Relaxed structures: TaMoSe4

In TaMoSe4, every Mo atom was replaced by Ti, Hf or W. Each began in the structure of TaMoSe4, and the atoms and the lattice relaxed within its symmetry.

TaHfSe4 (P-6m2), held on the lattice of TaMoSe4, relaxed in PBE+D3(BJ) (VASP):
{"group": "P-6m2", "cell": {"a": 3.354, "c": 12.655}, "sites": [["Hf", "1e", "2/3", "1/3", 0], ["Se", "2h", "1/3", "2/3", 0.139], ["Se", "2i", "2/3", "1/3", 0.3655], ["Ta", "1d", "1/3", "2/3", 0.5]]}
